Crystal record: IrRhNi2Al4 (P4/mmm)

The starting structure is that of NiAl (Pm-3m), with 1/4 of the Ni replaced by Rh and 1/4 of the Ni replaced by Ir in one ordered arrangement.

We optimised the atoms and lattice with plane-wave r2SCAN in our DFT code, keeping the symmetry. We then ran the hybrid HSE06 (our DFT code) on the result. For comparison we relaxed it with PBEsol (our DFT code) and the machine-learned potential PET-OMat-S.

Computing times, on virtual CPUs of a shared AMD EPYC server
Method | k-points | One run
r2SCAN (our DFT code) | 14×14×4 | 64 s on 1 CPU
r2SCAN (VASP) | 14×14×4 | not given
PBEsol (our DFT code) | 14×14×4 | 39 s on 1 CPU
r2SCAN (our DFT code, second run) | 14×14×4 | 43 s on 1 CPU
HSE06 (our DFT code) | 13×13×4 | 45 s on 8 CPUs
PET-OMat-S | n/a | under 1 s on 1 CPU
One run is the wall time to compute the 8-atom cell from scratch, at fixed geometry with those k-points, plus any analysis of its bands, orbitals and charges, which differs between methods.

The properties listed below are for a state with no moment on Ni. HSE06 tends to make a metal's bands too wide and its moments too large, so a GGA is often nearer to measurement. The density of states is a broadened average over interpolated bands, and can be 20% or more from the value at the Fermi level itself.

data_IrRhNi2Al4
_symmetry_space_group_name_H-M 'P4/mmm'
_symmetry_Int_Tables_number 123
_cell_length_a 2.94
_cell_length_b 2.94
_cell_length_c 11.638
_cell_angle_alpha 90
_cell_angle_beta 90
_cell_angle_gamma 90
loop_
_atom_site_label
_atom_site_fract_x
_atom_site_fract_y
_atom_site_fract_z
Al1 0.5 0.5 0.13
Al2 0.5 0.5 0.3681
Ni1 0 0 0.2491
Rh1 0 0 0
Ir1 0 0 0.5

Property | r2SCAN | HSE06 | PBEsol | PET-OMat-S
Formation energy (eV/atom) | −0.872 | n/a | −0.825 | −0.820
Volume per atom (Å³) | 12.57 | n/a | 12.53 | 12.86
Bulk modulus (GPa) | n/a | n/a | 199 | 181
Density of states at E_F (states/eV per atom) | 0.39 | 0.29 | 0.41 | n/a
Shear modulus (GPa) | n/a | n/a | 89 | 80
Debye temperature from elasticity (K) | n/a | n/a | 460 | 437
Highest phonon at Γ (cm⁻¹) | n/a | n/a | 421 | 403

It has no band gap in r2SCAN. It has none in HSE06 either.

At 0 K, PBEsol finds no imaginary vibration at the zone centre.